In2ZrTiF10 (C2/m)

In2ZrTiF10 was modelled from InTiF5 (Imm2) by replacing 50% of the Ti by Zr in an ordered pattern.

How was it computed?
PBEsol: plane-wave DFT (GPAW), gave the structure
HSE06: hybrid DFT (VASP), at the PBEsol geometry
LDA+U: local-orbital DFT (SIESTA; U = 3.5 eV on Ti 3d), at the PBEsol geometry
Hartree-Fock: Hartree-Fock theory (VASP), at the PBEsol geometry

Computing times, on virtual CPUs of a shared AMD EPYC server
Method | k-points | One run
PBEsol (GPAW) | 4×4×3 | 4.5 min on 4 CPUs
LDA+U (SIESTA) | 4×4×3 | not given
r2SCAN (VASP) | 4×4×3 | not given
Hartree-Fock (VASP) | 2×2×2 | not given
HSE06 (VASP) | 2×2×2 | not given
One run is the wall time to compute the 14-atom cell from scratch, at fixed geometry with those k-points, plus any analysis of its bands, orbitals and charges, which differs between methods.

Hartree-Fock is exact exchange with no correlation, and so no screening. Hartree-Fock typically makes a semiconductor's gap 5.9 eV too wide.

Where are the atoms?
The crystal is monoclinic (C2/m). Its primitive cell in extended XYZ format, in Å:
14
Lattice="-3.8434 4.561 2.2417 3.8434 4.561 2.2417 0 -0.4416 -7.9708" pbc="T T T"
F 0 3.817 -5.682
F 0 4.641 -1.825
F -1.856 4.229 -3.754
F -1.993 4.45 0.232
F 1.993 4.45 0.232
F 1.856 4.229 -3.754
F 0 2.436 -3.372
F 0 2.488 0.053
F 0 6.022 -4.135
F 0 6.411 0.41
Zr 0 4.45 0.232
Ti 0 4.229 -3.754
In 0 8.621 -3.484
In 0 -0.163 -4.024

Zr has 6 F at 1.97 to 2.07 Å; Ti has 6 F at 1.83 to 1.97 Å; In has 6 F at 2.55 to 2.81 Å.

What does the calculation predict?
Property | Method and value
Band gap (eV) | PBEsol gives 1.70, HSE06 gives 2.48, LDA+U gives 2.19, Hartree-Fock gives 9.19
Formation energy (eV/atom) | PBEsol gives −2.992
Volume per atom (Å³) | PBEsol gives 19.42

In PBEsol the gap is direct; the valence edge is mainly In s and F p; the conduction edge is mainly Ti d. LMBJ in the program VASP has no result, as it failed a test of convergence. The machine-learned potential SevenNet-l3i5 has no result, as it relaxes the parent to another structure.